Relaxed structures: NiAlGe

Films of NiAlGe with (110) faces were cut to different thicknesses. Each has the bulk's composition, and bare surfaces. Indices refer to the conventional cell of the ordered crystal (F-43m). The in-plane lattice was held at the bulk's, and all atoms relaxed.

NiAlGe (F-43m), relaxed in r2SCAN+rVV10:
{"group": "F-43m", "cell": {"a": 5.577}, "sites": [["Al", "4c", 0.25, 0.25, 0.25], ["Ge", "4d", 0.25, 0.25, 0.75], ["Ni", "4a", 0, 0, 0]]}

The (110) surface of NiAlGe (F-43m), 3.9 Å film, relaxed in r2SCAN:
6
Lattice="5.5903 0 0 0 3.9529 0 0 0 14.9745" pbc="T T F"
Ni 2.776 1.976 6.486
Ge 1.403 0 6.564
Al 4.207 0 6.564
Al 1.412 1.976 8.411
Ge 4.198 1.976 8.41
Ni 5.571 0 8.489

The (110) surface of NiAlGe (F-43m), 3.9 Å film, relaxed in PBEsol:
6
Lattice="5.5835 0 0 0 3.9481 0 0 0 14.9745" pbc="T T F"
Al 4.199 0 6.547
Ni 2.77 1.974 6.493
Ge 1.406 0 6.563
Al 1.407 1.974 8.427
Ge 4.198 1.974 8.412
Ni 5.561 0 8.481

The (110) surface of NiAlGe (F-43m), 3.9 Å film, relaxed in r2SCAN+rVV10:
6
Lattice="5.5771 0 0 0 3.9436 0 0 0 14.9745" pbc="T T F"
Ni 2.766 1.972 6.484
Ge 1.397 0 6.568
Al 4.203 0 6.553
Al 1.414 1.972 8.421
Ge 4.186 1.972 8.406
Ni 5.554 0 8.49

The (110) surface of NiAlGe (F-43m), 5.9 Å film, relaxed in r2SCAN:
9
Lattice="5.5903 0 0 0 3.9529 0 0 0 16.949" pbc="T T F"
Ge 1.409 0 6.498
Al 4.2 0 6.543
Ni 2.757 1.976 6.524
Ni 0.025 0 8.475
Al 1.403 1.976 8.475
Ge 4.203 1.976 8.475
Al 4.2 0 10.406
Ni 2.757 1.976 10.425
Ge 1.409 0 10.451

The (110) surface of NiAlGe (F-43m), 5.9 Å film, relaxed in PBEsol:
9
Lattice="5.5835 0 0 0 3.9481 0 0 0 16.949" pbc="T T F"
Ge 1.408 0 6.491
Al 4.197 0 6.531
Ni 2.753 1.974 6.522
Ni 0.025 0 8.475
Al 1.402 1.974 8.475
Ge 4.192 1.974 8.475
Al 4.197 0 10.418
Ni 2.753 1.974 10.427
Ge 1.408 0 10.458

The (110) surface of NiAlGe (F-43m), 5.9 Å film, relaxed in r2SCAN+rVV10:
9
Lattice="5.5771 0 0 0 3.9436 0 0 0 16.949" pbc="T T F"
Ge 1.405 0 6.5
Al 4.193 0 6.538
Ni 2.75 1.972 6.525
Ni 0.023 0 8.475
Al 1.399 1.972 8.475
Ge 4.19 1.972 8.475
Ge 1.405 0 10.449
Al 4.193 0 10.411
Ni 2.75 1.972 10.424

The (110) surface of NiAlGe (F-43m), 7.9 Å film, relaxed in r2SCAN:
12
Lattice="5.5903 0 0 0 3.9529 0 0 0 18.9236" pbc="T T F"
Ge 1.395 0 6.456
Al 4.21 0 6.539
Ni 2.752 1.976 6.524
Ge 4.206 1.976 8.429
Ni 0.019 0 8.504
Al 1.393 1.976 8.453
Ni 2.815 1.976 10.419
Ge 1.411 0 10.495
Al 4.188 0 10.471
Ni 5.547 0 12.4
Al 1.415 1.976 12.385
Ge 4.19 1.976 12.467

The (110) surface of NiAlGe (F-43m), 7.9 Å film, relaxed in PBEsol:
12
Lattice="5.5835 0 0 0 3.9481 0 0 0 18.9236" pbc="T T F"
Ge 1.396 0 6.459
Al 4.203 0 6.528
Ni 2.747 1.974 6.525
Ge 4.2 1.974 8.431
Ni 0.019 0 8.5
Al 1.393 1.974 8.458
Ni 2.81 1.974 10.423
Ge 1.408 0 10.492
Al 4.185 0 10.465
Ni 5.539 0 12.398
Al 1.411 1.974 12.396
Ge 4.188 1.974 12.465

The (110) surface of NiAlGe (F-43m), 7.9 Å film, relaxed in r2SCAN+rVV10:
12
Lattice="5.5771 0 0 0 3.9436 0 0 0 18.9236" pbc="T T F"
Ge 1.389 0 6.463
Al 4.207 0 6.532
Ni 2.746 1.972 6.526
Ge 4.193 1.972 8.43
Ni 0.017 0 8.507
Al 1.39 1.972 8.454
Ni 2.805 1.972 10.416
Ge 1.405 0 10.493
Al 4.178 0 10.469
Ni 5.535 0 12.398
Al 1.419 1.972 12.392
Ge 4.178 1.972 12.461

The (110) surface of NiAlGe (F-43m), 9.9 Å film, relaxed in r2SCAN:
15
Lattice="5.5903 0 0 0 3.9529 0 0 0 20.8981" pbc="T T F"
Ge 1.402 0 6.499
Ni 2.752 1.976 6.535
Al 4.2 0 6.559
Ni 0.009 0 8.519
Al 1.397 1.976 8.469
Ge 4.204 1.976 8.451
Ge 1.439 0 10.449
Al 4.166 0 10.449
Ni 2.805 1.976 10.449
Ni 0.009 0 12.379
Al 1.397 1.976 12.429
Ge 4.204 1.976 12.447
Al 4.2 0 14.339
Ge 1.402 0 14.399
Ni 2.752 1.976 14.363

The (110) surface of NiAlGe (F-43m), 9.9 Å film, relaxed in PBEsol:
15
Lattice="5.5835 0 0 0 3.9481 0 0 0 20.8981" pbc="T T F"
Ge 1.401 0 6.495
Al 4.193 0 6.549
Ni 2.746 1.974 6.534
Ni 0.008 0 8.514
Al 1.396 1.974 8.471
Ge 4.198 1.974 8.45
Ge 1.436 0 10.449
Al 4.168 0 10.449
Ni 2.804 1.974 10.449
Ni 0.008 0 12.384
Al 1.396 1.974 12.427
Ge 4.198 1.974 12.448
Al 4.193 0 14.349
Ge 1.401 0 14.403
Ni 2.746 1.974 14.365

The (110) surface of NiAlGe (F-43m), 9.9 Å film, relaxed in r2SCAN+rVV10:
15
Lattice="5.5771 0 0 0 3.9436 0 0 0 20.8981" pbc="T T F"
Ge 1.398 0 6.506
Ni 2.745 1.972 6.539
Al 4.195 0 6.556
Ni 0.007 0 8.522
Al 1.394 1.972 8.473
Ge 4.192 1.972 8.454
Ge 1.433 0 10.449
Al 4.157 0 10.449
Ni 2.798 1.972 10.449
Ni 0.007 0 12.376
Al 1.394 1.972 12.425
Ge 4.192 1.972 12.444
Al 4.195 0 14.342
Ge 1.398 0 14.392
Ni 2.745 1.972 14.359
